Trigonal Sn6C5Ge from first principles

Sn6C5Ge was modelled from Si6C5Ge (P3m1; itself made from SiC by substitution) by replacing Si by Sn.

How was it computed?
GPAW relaxed the cell in LDA, with GPAW's LDA PAW data sets, plane waves to 550 eV, Gaussian smearing of 0.1 eV. A copy was also relaxed with the machine-learned potential SevenNet-0.

Computing times, on virtual CPUs of a shared server
Method | k-points | One run
LDA (GPAW) | 10×10×2 | 2.1 min on 6 CPUs
SevenNet-0 | n/a | under 1 s on 1 CPU
One run is the wall time to compute the 12-atom cell from scratch, at fixed geometry with those k-points, plus any analysis of its bands, orbitals and charges, which differs between methods.

A machine-learned potential finds that this structure, once disturbed, distorts and gains at least 41 meV per atom. The density of states is a broadened average over interpolated bands, and can be 20% or more from the value at the Fermi level itself. The formation energy's elemental references include diamond-cubic C.

Where are the atoms?
data_Sn6C5Ge
_symmetry_space_group_name_H-M 'P3m1'
_symmetry_Int_Tables_number 156
_cell_length_a 3.574
_cell_length_b 3.574
_cell_length_c 18.435
_cell_angle_alpha 90
_cell_angle_beta 90
_cell_angle_gamma 120
loop_
_atom_site_label
_atom_site_fract_x
_atom_site_fract_y
_atom_site_fract_z
C1 0 0 0.0115
C2 0.3333 0.6667 0.1669
C3 0.6667 0.3333 0.3224
C4 0 0 0.4778
C5 0.6667 0.3333 0.8558
Sn1 0 0 0.1291
Sn2 0.3333 0.6667 0.2842
Sn3 0.6667 0.3333 0.4396
Sn4 0 0 0.5949
Sn5 0.3333 0.6667 0.8183
Sn6 0.6667 0.3333 0.974
Ge1 0.3333 0.6667 0.6755

What is known of its stability?
At 0 K, SevenNet-0 finds it unstable, with imaginary vibration in a supercell of 48 atoms (down to 41i cm⁻¹). In LDA it is unstable against its elements.

What does the calculation predict?
Property | Method and value
Formation energy (eV/atom) | LDA gives 0.770, SevenNet-0 gives 0.714
Volume per atom (Å³) | LDA gives 17.00, SevenNet-0 gives 18.07
Bulk modulus (GPa) | SevenNet-0 gives 116
Density of states within 0.4 eV of E_F (states/eV per atom) | LDA gives 0.17

It has no band gap in LDA.